Relaxed structures: ZrMo2O8

Biaxial strain was applied to ZrMo2O8 in the (0001) plane. Positive strain is tensile. Indices refer to the conventional cell of the ordered crystal (P-3m1). The atoms and the rest of the lattice relaxed, so that the only stress is the imposed one.

ZrMo2O8 (P-3m1), relaxed in PBE+D3(BJ) (VASP):
{"group": "P-3m1", "cell": {"a": 5.924, "c": 5.83}, "sites": [["Mo", "2d", "1/3", "2/3", 0.3006], ["O", "2d", "1/3", "2/3", 0.5942], ["O", "6i", 0.1675, 0.335, 0.202], ["Zr", "1a", 0, 0, 0]]}

ZrMo2O8 (P-3m1), -1.5% biaxial strain in the (0001) plane, relaxed in PBE+D3(BJ) (VASP):
{"group": "P-3m1", "cell": {"a": 5.835, "c": 6.079}, "sites": [["Mo", "2d", "1/3", "2/3", 0.2992], ["O", "2d", "1/3", "2/3", 0.5812], ["O", "6i", 0.1665, 0.333, 0.1996], ["Zr", "1a", 0, 0, 0]]}

ZrMo2O8 (P-3m1), -0.75% biaxial strain in the (0001) plane, relaxed in PBE+D3(BJ) (VASP):
{"group": "P-3m1", "cell": {"a": 5.879, "c": 5.955}, "sites": [["Mo", "2d", "1/3", "2/3", 0.2999], ["O", "2d", "1/3", "2/3", 0.5875], ["O", "6i", 0.167, 0.334, 0.2008], ["Zr", "1a", 0, 0, 0]]}

ZrMo2O8 (P-3m1), +0.75% biaxial strain in the (0001) plane, relaxed in PBE+D3(BJ) (VASP) (doubtful):
{"group": "P-3m1", "cell": {"a": 5.968, "c": 5.673}, "sites": [["Mo", "2d", "1/3", "2/3", 0.3029], ["O", "2d", "1/3", "2/3", 0.6045], ["O", "6i", 0.168, 0.3359, 0.2044], ["Zr", "1a", 0, 0, 0]]}

ZrMo2O8 (P-3m1), +1.5% biaxial strain in the (0001) plane, relaxed in PBE+D3(BJ) (VASP) (doubtful):
{"group": "P-3m1", "cell": {"a": 6.013, "c": 5.513}, "sites": [["Mo", "2d", "1/3", "2/3", 0.3053], ["O", "2d", "1/3", "2/3", 0.6155], ["O", "6i", 0.1684, 0.3369, 0.2071], ["Zr", "1a", 0, 0, 0]]}

ZrMo2O8 (P-3m1), +1.5% biaxial strain in the (0001) plane, other dimensions held, relaxed in PBE+D3(BJ) (VASP):
{"group": "P-3m1", "cell": {"a": 6.013, "c": 5.834}, "sites": [["Mo", "2d", "1/3", "2/3", 0.2923], ["O", "2d", "1/3", "2/3", 0.5854], ["O", "6i", 0.1687, 0.3374, 0.1964], ["Zr", "1a", 0, 0, 0]]}
